Relaxed structures: CrMnSe2

Hydrostatic pressure was applied to CrMnSe2. The atoms and the lattice relaxed at each pressure.

CrMnSe2 (P-3m1), at 2.5 GPa, spin-polarized, not the ground state, relaxed in PBE (VASP):
{"group": "P-3m1", "cell": {"a": 3.757, "c": 5.821}, "sites": [["Cr", "1b", 0, 0, 0.5], ["Mn", "1a", 0, 0, 0], ["Se", "2d", "1/3", "2/3", 0.259]]}

CrMnSe2 (P-3m1), at 5 GPa, spin-polarized, not the ground state, relaxed in PBE (VASP):
{"group": "P-3m1", "cell": {"a": 3.715, "c": 5.771}, "sites": [["Cr", "1b", 0, 0, 0.5], ["Mn", "1a", 0, 0, 0], ["Se", "2d", "1/3", "2/3", 0.2588]]}

CrMnSe2 (P-3m1), at 10 GPa, spin-polarized, not the ground state, relaxed in PBE (VASP):
{"group": "P-3m1", "cell": {"a": 3.648, "c": 5.696}, "sites": [["Cr", "1b", 0, 0, 0.5], ["Mn", "1a", 0, 0, 0], ["Se", "2d", "1/3", "2/3", 0.2576]]}
